Relaxed structures: HfPtSe2Te2

In a sheet of HfPtSe2Te2, one Hf atom in 6 was replaced by Ti or Zr. All runs used one cell of 36 atoms, in which the atoms and the in-plane lattice relaxed.

A sheet of HfPtSe2Te2, relaxed in r2SCAN:
36
Lattice="0 -12.8555 0 11.5527 6.4278 0 0 0 16.6222" pbc="T T F"
Se 0 -8.527 6.582
Se 3.851 -8.527 6.582
Se 7.702 -8.527 6.582
Se 0 -2.1 6.582
Se 3.851 -2.1 6.582
Se 7.702 -2.1 6.582
Se 1.925 -5.525 7.069
Se 5.776 -5.525 7.069
Se 9.627 -5.525 7.069
Se 1.925 0.902 7.069
Se 5.776 0.902 7.069
Se 9.627 0.902 7.069
Hf 1.925 -9.444 8.08
Hf 5.776 -9.444 8.08
Hf 1.925 -3.016 8.08
Hf 5.776 -3.016 8.08
Hf 9.627 -3.016 8.08
Hf 9.627 3.411 8.08
Pt 0 -6.542 8.423
Pt 3.851 -6.542 8.423
Pt 7.702 -6.542 8.423
Pt 0 -0.114 8.423
Pt 3.851 -0.114 8.423
Pt 7.702 -0.114 8.423
Te 0 -10.729 9.896
Te 0 -4.301 9.896
Te 3.851 -4.301 9.896
Te 7.702 -4.301 9.896
Te 3.851 2.127 9.896
Te 7.702 2.127 9.896
Te 1.925 -7.441 10.066
Te 5.776 -7.441 10.066
Te 9.627 -7.441 10.066
Te 1.925 -1.013 10.066
Te 5.776 -1.013 10.066
Te 9.627 -1.013 10.066

Ti substituting for Hf in a sheet of HfPtSe2Te2, 1 in 6, relaxed in PBEsol:
36
Lattice="0 -12.4137 0 11.2886 6.2068 0 0 0 16.6222" pbc="T T F"
Se 7.515 -8.258 6.496
Se 7.536 -2.051 6.496
Se 0 -2.025 6.501
Se 3.763 -2.025 6.501
Se 0.097 -8.308 6.56
Se 3.666 -8.308 6.56
Se 1.881 -5.338 7.073
Se 5.633 -5.342 7.075
Se 9.414 -5.325 7.081
Se 5.637 0.882 7.081
Se 9.418 0.864 7.075
Se 1.881 0.961 7.147
Ti 1.881 -9.013 8.149
Hf 5.622 -9.011 8.087
Hf 1.881 -2.813 8.082
Hf 5.648 -2.817 8.087
Hf 9.429 -2.805 8.087
Hf 9.403 3.39 8.087
Pt 0.011 -6.42 8.399
Pt 3.752 -6.42 8.399
Pt 7.527 -6.398 8.399
Pt 0.008 -0.175 8.412
Pt 3.755 -0.175 8.412
Pt 7.525 -0.191 8.399
Te 0.052 -10.323 9.851
Te 3.711 -10.323 9.851
Te 0 -4.158 9.865
Te 3.763 -4.158 9.865
Te 7.547 -4.144 9.869
Te 7.504 2.063 9.869
Te 1.881 -7.259 10.122
Te 9.404 -7.191 10.15
Te 5.648 -0.985 10.15
Te 5.644 -7.188 10.152
Te 1.881 -0.992 10.157
Te 9.407 -0.981 10.152

Zr substituting for Hf in a sheet of HfPtSe2Te2, 1 in 6, relaxed in PBEsol:
36
Lattice="0 -12.4624 0 11.3457 6.2312 0 0 0 16.6222" pbc="T T F"
Se 3.816 -8.271 6.488
Se 7.571 -8.286 6.511
Se 0 -2.06 6.511
Se 3.782 -2.06 6.511
Se 7.556 -2.054 6.511
Se 11.312 -2.04 6.488
Se 1.891 -5.361 7.085
Se 5.677 -5.354 7.094
Se 9.456 -5.36 7.092
Se 1.891 0.864 7.087
Se 5.672 0.872 7.092
Se 9.45 0.877 7.094
Hf 5.676 -9.063 8.092
Zr 1.891 -9.027 8.07
Hf 1.891 -2.834 8.095
Hf 5.672 -2.828 8.1
Hf 9.452 -2.831 8.092
Hf 9.455 3.403 8.1
Pt 0 -6.426 8.405
Pt 3.782 -6.426 8.405
Pt 7.565 -6.422 8.413
Pt 0.001 -0.194 8.41
Pt 3.781 -0.194 8.41
Pt 7.563 -0.19 8.413
Te 0.001 -10.394 9.866
Te 0.001 -4.167 9.876
Te 3.78 -4.167 9.876
Te 7.563 -4.164 9.877
Te 3.78 2.069 9.866
Te 7.565 2.067 9.877
Te 5.671 -7.219 10.146
Te 1.891 -0.987 10.147
Te 9.457 -0.988 10.146
Te 1.891 -7.209 10.15
Te 9.456 -7.215 10.152
Te 5.671 -0.984 10.152

Zr substituting for Hf in a sheet of HfPtSe2Te2, 1 in 6, relaxed in r2SCAN:
36
Lattice="0 -12.8432 0 11.5594 6.4216 0 0 0 16.6222" pbc="T T F"
Se 3.894 -8.507 6.553
Se 7.717 -8.524 6.583
Se 0.002 -2.104 6.584
Se 3.851 -2.104 6.584
Se 7.696 -2.102 6.583
Se 11.519 -2.085 6.553
Se 1.927 -5.527 7.065
Se 5.781 -5.522 7.075
Se 9.634 -5.525 7.071
Se 1.927 0.9 7.077
Se 5.779 0.897 7.071
Se 9.632 0.899 7.075
Zr 1.927 -9.373 8.061
Hf 5.784 -9.437 8.079
Hf 1.927 -3.017 8.082
Hf 5.778 -3.012 8.088
Hf 9.628 -3.015 8.079
Hf 9.635 3.41 8.088
Pt 0.002 -6.548 8.42
Pt 3.851 -6.548 8.42
Pt 7.707 -6.541 8.426
Pt 0.002 -0.117 8.424
Pt 3.852 -0.117 8.424
Pt 7.705 -0.119 8.426
Te 0 -10.713 9.887
Te 0.004 -4.304 9.899
Te 3.85 -4.304 9.899
Te 7.703 -4.3 9.899
Te 3.853 2.13 9.887
Te 7.71 2.122 9.899
Te 1.927 -7.416 10.088
Te 5.779 -7.437 10.067
Te 9.634 -7.433 10.074
Te 1.927 -1.011 10.069
Te 5.779 -1.012 10.074
Te 9.633 -1.016 10.067
